Relaxed structures: TaRhCuGa

One point defect at a time was put into TaRhCuGa: Ga-on-Cu antisite; Ga vacancy; Ta vacancy. The perfect cell has 32 atoms. Its lattice was held, and the atoms relaxed.

A neutral Ga-on-Cu antisite in TaRhCuGa (F-43m), 32-atom cell, spin-polarized, relaxed in r2SCAN:
{"group": "F-43m", "cell": {"a": 12.247}, "sites": [["Cu", "4b", 0, 0, 0.5], ["Cu", "24g", 0.0018, 0.25, 0.75], ["Ga", "4a", 0, 0, 0], ["Ga", "16e", 0.1253, 0.1253, 0.3747], ["Ga", "16e", 0.1279, 0.1279, 0.8721], ["Rh", "4c", 0.25, 0.25, 0.25], ["Rh", "4d", 0.25, 0.25, 0.75], ["Rh", "24f", 0, 0, 0.2502], ["Ta", "16e", 0.1244, 0.1244, 0.6244], ["Ta", "16e", 0.1263, 0.1263, 0.1263]]}

A neutral Ga-on-Cu antisite in TaRhCuGa (F-43m), 32-atom cell, spin-polarized, relaxed in PBEsol:
{"group": "F-43m", "cell": {"a": 12.201}, "sites": [["Cu", "4b", 0, 0, 0.5], ["Cu", "24g", 0.0017, 0.25, 0.75], ["Ga", "4a", 0, 0, 0], ["Ga", "16e", 0.1253, 0.1253, 0.3747], ["Ga", "16e", 0.128, 0.128, 0.872], ["Rh", "4c", 0.25, 0.25, 0.25], ["Rh", "4d", 0.25, 0.25, 0.75], ["Rh", "24f", 0, 0, 0.2502], ["Ta", "16e", 0.1244, 0.1244, 0.6244], ["Ta", "16e", 0.1263, 0.1263, 0.1263]]}

A neutral Ga vacancy in TaRhCuGa (F-43m), 32-atom cell, relaxed in r2SCAN:
{"group": "F-43m", "cell": {"a": 12.247}, "sites": [["Cu", "16e", 0.1213, 0.1213, 0.3787], ["Cu", "16e", 0.1763, 0.1763, 0.8237], ["Ga", "4c", 0.25, 0.25, 0.25], ["Ga", "24f", 0, 0, 0.2431], ["Rh", "16e", 0.1228, 0.1228, 0.6228], ["Rh", "16e", 0.1256, 0.1256, 0.1256], ["Ta", "4a", 0, 0, 0], ["Ta", "4b", 0, 0, 0.5], ["Ta", "24g", 0.0055, 0.25, 0.25]]}

A neutral Ga vacancy in TaRhCuGa (F-43m), 32-atom cell, relaxed in PBEsol:
{"group": "F-43m", "cell": {"a": 12.201}, "sites": [["Cu", "16e", 0.1212, 0.1212, 0.3788], ["Cu", "16e", 0.1757, 0.1757, 0.8243], ["Ga", "4c", 0.25, 0.25, 0.25], ["Ga", "24f", 0, 0, 0.2427], ["Rh", "16e", 0.1229, 0.1229, 0.6229], ["Rh", "16e", 0.1256, 0.1256, 0.1256], ["Ta", "4a", 0, 0, 0], ["Ta", "4b", 0, 0, 0.5], ["Ta", "24g", 0.0055, 0.25, 0.25]]}

A neutral Ta vacancy in TaRhCuGa (F-43m), 32-atom cell, relaxed in r2SCAN:
{"group": "F-43m", "cell": {"a": 12.247}, "sites": [["Cu", "16e", 0.0783, 0.0783, 0.9217], ["Cu", "16e", 0.1266, 0.1266, 0.3734], ["Ga", "4c", 0.25, 0.25, 0.25], ["Ga", "4d", 0.25, 0.25, 0.75], ["Ga", "24f", 0, 0, 0.2526], ["Rh", "16e", 0.1255, 0.1255, 0.6255], ["Rh", "16e", 0.1302, 0.1302, 0.1302], ["Ta", "4b", 0, 0, 0.5], ["Ta", "24g", 0.0081, 0.25, 0.75]]}

A neutral Ta vacancy in TaRhCuGa (F-43m), 32-atom cell, relaxed in PBEsol:
{"group": "F-43m", "cell": {"a": 12.201}, "sites": [["Cu", "16e", 0.0793, 0.0793, 0.9207], ["Cu", "16e", 0.127, 0.127, 0.373], ["Ga", "4c", 0.25, 0.25, 0.25], ["Ga", "4d", 0.25, 0.25, 0.75], ["Ga", "24f", 0, 0, 0.2524], ["Rh", "16e", 0.1252, 0.1252, 0.6252], ["Rh", "16e", 0.1301, 0.1301, 0.1301], ["Ta", "4b", 0, 0, 0.5], ["Ta", "24g", 0.0084, 0.25, 0.75]]}
